Relaxed structures: AgCu2PSe4

In AgCu2PSe4, every Ag atom was replaced by Li, Na, In or Au. Each began in the structure of AgCu2PSe4, and the atoms and the lattice relaxed within its symmetry.

AgCu2PSe4 (I-42m), relaxed in r2SCAN+D4+SOC (our DFT code):
{"group": "I-42m", "cell": {"a": 5.764, "c": 10.327}, "sites": [["Ag", "2a", 0, 0, 0], ["Cu", "4d", 0, 0.5, 0.25], ["P", "2b", 0, 0, 0.5], ["Se", "8i", 0.2219, 0.2219, 0.6309]]}

AgCu2PSe4 (I-42m), relaxed in r2SCANh (our DFT code):
{"group": "I-42m", "cell": {"a": 5.8, "c": 10.333}, "sites": [["Ag", "2a", 0, 0, 0], ["Cu", "4d", 0, 0.5, 0.25], ["P", "2b", 0, 0, 0.5], ["Se", "8i", 0.2195, 0.2195, 0.6299]]}

AgCu2PSe4 (I-42m), relaxed in vdW-DF-cx (SIESTA):
{"group": "I-42m", "cell": {"a": 5.847, "c": 10.261}, "sites": [["Ag", "2a", 0, 0, 0], ["Cu", "4d", 0, 0.5, 0.25], ["P", "2b", 0, 0, 0.5], ["Se", "8i", 0.2257, 0.2257, 0.6327]]}

LiCu2PSe4 (I-42m), relaxed in PBEsol (our DFT code):
{"group": "I-42m", "cell": {"a": 5.702, "c": 10.225}, "sites": [["Cu", "4d", 0, 0.5, 0.25], ["Li", "2a", 0, 0, 0], ["P", "2b", 0, 0, 0.5], ["Se", "8i", 0.2272, 0.2272, 0.629]]}

LiCu2PSe4 (I-42m), relaxed in WC (GPAW):
{"group": "I-42m", "cell": {"a": 5.734, "c": 10.221}, "sites": [["Cu", "4d", 0, 0.5, 0.25], ["Li", "2a", 0, 0, 0], ["P", "2b", 0, 0, 0.5], ["Se", "8i", 0.2265, 0.2265, 0.6291]]}

LiCu2PSe4 (I-42m), relaxed in r2SCAN+D4+SOC (our DFT code):
{"group": "I-42m", "cell": {"a": 5.705, "c": 10.286}, "sites": [["Cu", "4d", 0, 0.5, 0.25], ["Li", "2a", 0, 0, 0], ["P", "2b", 0, 0, 0.5], ["Se", "8i", 0.2265, 0.2265, 0.6272]]}

LiCu2PSe4 (I-42m), relaxed in r2SCANh (our DFT code):
{"group": "I-42m", "cell": {"a": 5.745, "c": 10.282}, "sites": [["Cu", "4d", 0, 0.5, 0.25], ["Li", "2a", 0, 0, 0], ["P", "2b", 0, 0, 0.5], ["Se", "8i", 0.2239, 0.2239, 0.6265]]}

LiCu2PSe4 (I-42m), relaxed in HSE06 (our DFT code):
{"group": "I-42m", "cell": {"a": 5.779, "c": 10.325}, "sites": [["Cu", "4d", 0, 0.5, 0.25], ["Li", "2a", 0, 0, 0], ["P", "2b", 0, 0, 0.5], ["Se", "8i", 0.2225, 0.2225, 0.6253]]}

LiCu2PSe4 (I-42m), relaxed in vdW-DF-cx (SIESTA):
{"group": "I-42m", "cell": {"a": 5.801, "c": 10.254}, "sites": [["Cu", "4d", 0, 0.5, 0.25], ["Li", "2a", 0, 0, 0], ["P", "2b", 0, 0, 0.5], ["Se", "8i", 0.2282, 0.2282, 0.6296]]}

NaCu2PSe4 (I-42m), relaxed in PBEsol (our DFT code):
{"group": "I-42m", "cell": {"a": 6.054, "c": 9.561}, "sites": [["Cu", "4d", 0, 0.5, 0.25], ["Na", "2a", 0, 0, 0], ["P", "2b", 0, 0, 0.5], ["Se", "8i", 0.211, 0.211, 0.6399]]}

NaCu2PSe4 (I-42m), relaxed in WC (GPAW):
{"group": "I-42m", "cell": {"a": 6.086, "c": 9.535}, "sites": [["Cu", "4d", 0, 0.5, 0.25], ["Na", "2a", 0, 0, 0], ["P", "2b", 0, 0, 0.5], ["Se", "8i", 0.2107, 0.2107, 0.6401]]}

NaCu2PSe4 (I-42m), relaxed in r2SCAN+D4+SOC (our DFT code):
{"group": "I-42m", "cell": {"a": 6.084, "c": 9.517}, "sites": [["Cu", "4d", 0, 0.5, 0.25], ["Na", "2a", 0, 0, 0], ["P", "2b", 0, 0, 0.5], ["Se", "8i", 0.2104, 0.2104, 0.6379]]}

NaCu2PSe4 (I-42m), relaxed in r2SCANh (our DFT code):
{"group": "I-42m", "cell": {"a": 6.117, "c": 9.546}, "sites": [["Cu", "4d", 0, 0.5, 0.25], ["Na", "2a", 0, 0, 0], ["P", "2b", 0, 0, 0.5], ["Se", "8i", 0.2084, 0.2084, 0.6368]]}

NaCu2PSe4 (I-42m), relaxed in HSE06 (our DFT code):
{"group": "I-42m", "cell": {"a": 6.154, "c": 9.608}, "sites": [["Cu", "4d", 0, 0.5, 0.25], ["Na", "2a", 0, 0, 0], ["P", "2b", 0, 0, 0.5], ["Se", "8i", 0.2069, 0.2069, 0.6358]]}

NaCu2PSe4 (I-42m), relaxed in vdW-DF-cx (SIESTA):
{"group": "I-42m", "cell": {"a": 6.243, "c": 9.199}, "sites": [["Cu", "4d", 0, 0.5, 0.25], ["Na", "2a", 0, 0, 0], ["P", "2b", 0, 0, 0.5], ["Se", "8i", 0.2107, 0.2107, 0.643]]}

InCu2PSe4 (I-42m), unstable to distortion according to a learned potential, relaxed in PBEsol (our DFT code):
{"group": "I-42m", "cell": {"a": 5.682, "c": 11.567}, "sites": [["Cu", "4d", 0, 0.5, 0.25], ["In", "2a", 0, 0, 0], ["P", "2b", 0, 0, 0.5], ["Se", "8i", 0.2419, 0.2419, 0.6398]]}

InCu2PSe4 (I-42m), unstable to distortion according to a learned potential, relaxed in WC (GPAW):
{"group": "I-42m", "cell": {"a": 5.695, "c": 11.571}, "sites": [["Cu", "4d", 0, 0.5, 0.25], ["In", "2a", 0, 0, 0], ["P", "2b", 0, 0, 0.5], ["Se", "8i", 0.2423, 0.2423, 0.6391]]}

InCu2PSe4 (I-42m), unstable to distortion according to a learned potential, relaxed in r2SCAN+D4+SOC (our DFT code):
{"group": "I-42m", "cell": {"a": 5.7, "c": 11.624}, "sites": [["Cu", "4d", 0, 0.5, 0.25], ["In", "2a", 0, 0, 0], ["P", "2b", 0, 0, 0.5], ["Se", "8i", 0.2437, 0.2437, 0.6385]]}

InCu2PSe4 (I-42m), unstable to distortion according to a learned potential, relaxed in r2SCANh (our DFT code):
{"group": "I-42m", "cell": {"a": 5.74, "c": 11.576}, "sites": [["Cu", "4d", 0, 0.5, 0.25], ["In", "2a", 0, 0, 0], ["P", "2b", 0, 0, 0.5], ["Se", "8i", 0.2438, 0.2438, 0.6367]]}

InCu2PSe4 (I-42m), unstable to distortion according to a learned potential, relaxed in HSE06 (our DFT code):
{"group": "I-42m", "cell": {"a": 5.782, "c": 11.561}, "sites": [["Cu", "4d", 0, 0.5, 0.25], ["In", "2a", 0, 0, 0], ["P", "2b", 0, 0, 0.5], ["Se", "8i", 0.2428, 0.2428, 0.6345]]}

InCu2PSe4 (I-42m), unstable to distortion according to a learned potential, relaxed in vdW-DF-cx (SIESTA):
{"group": "I-42m", "cell": {"a": 5.784, "c": 11.587}, "sites": [["Cu", "4d", 0, 0.5, 0.25], ["In", "2a", 0, 0, 0], ["P", "2b", 0, 0, 0.5], ["Se", "8i", 0.2429, 0.2429, 0.6403]]}

AuCu2PSe4 (I-42m), relaxed in PBEsol (our DFT code):
{"group": "I-42m", "cell": {"a": 5.65, "c": 10.591}, "sites": [["Au", "2a", 0, 0, 0], ["Cu", "4d", 0, 0.5, 0.25], ["P", "2b", 0, 0, 0.5], ["Se", "8i", 0.2289, 0.2289, 0.6306]]}

AuCu2PSe4 (I-42m), relaxed in WC (GPAW):
{"group": "I-42m", "cell": {"a": 5.676, "c": 10.603}, "sites": [["Au", "2a", 0, 0, 0], ["Cu", "4d", 0, 0.5, 0.25], ["P", "2b", 0, 0, 0.5], ["Se", "8i", 0.2282, 0.2282, 0.6307]]}

AuCu2PSe4 (I-42m), relaxed in r2SCAN+D4+SOC (our DFT code):
{"group": "I-42m", "cell": {"a": 5.669, "c": 10.587}, "sites": [["Au", "2a", 0, 0, 0], ["Cu", "4d", 0, 0.5, 0.25], ["P", "2b", 0, 0, 0.5], ["Se", "8i", 0.2266, 0.2266, 0.6294]]}

AuCu2PSe4 (I-42m), relaxed in r2SCANh (our DFT code):
{"group": "I-42m", "cell": {"a": 5.704, "c": 10.583}, "sites": [["Au", "2a", 0, 0, 0], ["Cu", "4d", 0, 0.5, 0.25], ["P", "2b", 0, 0, 0.5], ["Se", "8i", 0.2237, 0.2237, 0.6283]]}

AuCu2PSe4 (I-42m), relaxed in HSE06 (our DFT code):
{"group": "I-42m", "cell": {"a": 5.726, "c": 10.661}, "sites": [["Au", "2a", 0, 0, 0], ["Cu", "4d", 0, 0.5, 0.25], ["P", "2b", 0, 0, 0.5], ["Se", "8i", 0.2226, 0.2226, 0.6267]]}

AuCu2PSe4 (I-42m), relaxed in vdW-DF-cx (SIESTA):
{"group": "I-42m", "cell": {"a": 5.817, "c": 10.356}, "sites": [["Au", "2a", 0, 0, 0], ["Cu", "4d", 0, 0.5, 0.25], ["P", "2b", 0, 0, 0.5], ["Se", "8i", 0.2279, 0.2279, 0.6325]]}

AuCu2PSe4 (I-42m), held on the lattice of AgCu2PSe4, relaxed in r2SCAN (our DFT code):
{"group": "I-42m", "cell": {"a": 5.788, "c": 10.388}, "sites": [["Au", "2a", 0, 0, 0], ["Cu", "4d", 0, 0.5, 0.25], ["P", "2b", 0, 0, 0.5], ["Se", "8i", 0.2248, 0.2248, 0.6298]]}

AuCu2PSe4 (I-42m), held on the lattice of AgCu2PSe4, relaxed in PBEsol (our DFT code):
{"group": "I-42m", "cell": {"a": 5.703, "c": 10.43}, "sites": [["Au", "2a", 0, 0, 0], ["Cu", "4d", 0, 0.5, 0.25], ["P", "2b", 0, 0, 0.5], ["Se", "8i", 0.2286, 0.2286, 0.6309]]}

AuCu2PSe4 (I-42m), held on the lattice of AgCu2PSe4, relaxed in WC (GPAW):
{"group": "I-42m", "cell": {"a": 5.72, "c": 10.451}, "sites": [["Au", "2a", 0, 0, 0], ["Cu", "4d", 0, 0.5, 0.25], ["P", "2b", 0, 0, 0.5], ["Se", "8i", 0.228, 0.228, 0.631]]}

AuCu2PSe4 (I-42m), held on the lattice of AgCu2PSe4, relaxed in r2SCAN+D4+SOC (our DFT code):
{"group": "I-42m", "cell": {"a": 5.765, "c": 10.326}, "sites": [["Au", "2a", 0, 0, 0], ["Cu", "4d", 0, 0.5, 0.25], ["P", "2b", 0, 0, 0.5], ["Se", "8i", 0.2259, 0.2259, 0.6299]]}

AuCu2PSe4 (I-42m), held on the lattice of AgCu2PSe4, relaxed in r2SCANh (our DFT code):
{"group": "I-42m", "cell": {"a": 5.799, "c": 10.335}, "sites": [["Au", "2a", 0, 0, 0], ["Cu", "4d", 0, 0.5, 0.25], ["P", "2b", 0, 0, 0.5], ["Se", "8i", 0.2228, 0.2228, 0.6288]]}

AuCu2PSe4 (I-42m), held on the lattice of AgCu2PSe4, relaxed in HSE06 (our DFT code):
{"group": "I-42m", "cell": {"a": 5.829, "c": 10.409}, "sites": [["Au", "2a", 0, 0, 0], ["Cu", "4d", 0, 0.5, 0.25], ["P", "2b", 0, 0, 0.5], ["Se", "8i", 0.2214, 0.2214, 0.6274]]}

AuCu2PSe4 (I-42m), held on the lattice of AgCu2PSe4, relaxed in vdW-DF-cx (SIESTA):
{"group": "I-42m", "cell": {"a": 5.847, "c": 10.26}, "sites": [["Au", "2a", 0, 0, 0], ["Cu", "4d", 0, 0.5, 0.25], ["P", "2b", 0, 0, 0.5], ["Se", "8i", 0.2278, 0.2278, 0.6327]]}
